Computed properties of KMgTlF4 (I4mm)

The starting structure is a calculated one from the Alexandria database (agm005058849).

The geometry is from r2SCAN (our DFT code, 500 eV cutoff) under symmetry constraints. Single-point runs followed with the hybrid HSE06 (our DFT code) and RPA@r2SCAN (VASP). Values from PBEsol (our DFT code) follow a separate relaxation.

Computing times, on virtual CPUs of a shared AMD EPYC server
Method | k-points | One run
r2SCAN (our DFT code) | 6×6×6 | 26 s on 1 CPU
PBEsol (our DFT code) | 6×6×6 | 17 s on 1 CPU
mBEEF (VASP) | 6×6×6 | not given
rSCAN (GPAW) | 6×6×6 | not given
B3PW91 (VASP) | 4×4×4 | not given
HSE06 (our DFT code) | 4×4×4 | 40 s on 1 CPU
RPA@r2SCAN (VASP) | n/a | not given
HSE06+BSE (VASP) | 7×7×7 | not given
One run is the wall time to compute the 7-atom cell from scratch, at fixed geometry with those k-points, plus any analysis of its bands, orbitals and charges, which differs between methods. The time of a method with +BSE in its name includes its semilocal bands and screening, but not the run whose gap it borrows. The RPA's time for a cell covers about twenty starts of its program, on the primitive cell and several k-meshes, which count as one run.

Spin-orbit coupling is left out of the properties listed below, though the crystal holds Tl. The RPA's numerical error is about 5 meV per atom in a crystal with a clear gap and 15 in one without, or at times three times that, so it doesn't resolve smaller differences.

data_KMgTlF4
_symmetry_space_group_name_H-M 'I4mm'
_symmetry_Int_Tables_number 107
_cell_length_a 3.995
_cell_length_b 3.995
_cell_length_c 13.624
_cell_angle_alpha 90
_cell_angle_beta 90
_cell_angle_gamma 90
loop_
_atom_site_label
_atom_site_fract_x
_atom_site_fract_y
_atom_site_fract_z
F1 0 0 0.499
F2 0 0 0.2066
F3 0 0.5 0.3553
Mg1 0 0 0.3539
K1 0 0 0.0001
Tl1 0 0 0.701

Mg has 6 F at 1.98 to 2.01 Å.

Property | Method and value
Band gap (eV) | r2SCAN gives 4.45, HSE06 gives 5.13, PBEsol gives 3.93
Formation energy (eV/atom) | r2SCAN gives −3.060, PBEsol gives −2.804, RPA@r2SCAN gives −3.024
Volume per atom (Å³) | r2SCAN gives 15.53, PBEsol gives 15.48
Mean static permittivity | r2SCAN gives 12.4, PBEsol gives 14.1
Bulk modulus (GPa) | PBEsol gives 48
Harmonic-mean electron mass (m_e) | r2SCAN gives 0.599, PBEsol gives 0.590

In r2SCAN the gap is direct; the valence edge is mainly Tl s and F p; the conduction edge is mainly Tl p. Excitons were added by the Bethe-Salpeter equation (HSE06+BSE, in VASP), on PBEsol bands moved rigidly to the gap of HSE06. In tests, such excitons' binding energies lay up to 35% above those of published calculations. The ions are held still. In a polar crystal their screening weakens the real binding, at times severalfold if it is well under 1 eV. The equation's k-mesh and limited bands can put its refractive index 5% off, or 10% near the absorption edge. HSE06's gap is often 1 to 3 eV too narrow in a wide-gap crystal, and about 1 eV in a thin film, which puts the excitons too low by as much, and an index up to 15% too high. In HSE06+BSE, the lowest direct exciton's binding energy is 0.95 eV, the lowest bright exciton's energy is 4.19 eV and the mean refractive index at 589 nm is 1.82. The binding energy counts from the smallest direct gap, and that exciton is bright.

At 0 K, r2SCAN finds no imaginary vibration at the zone centre.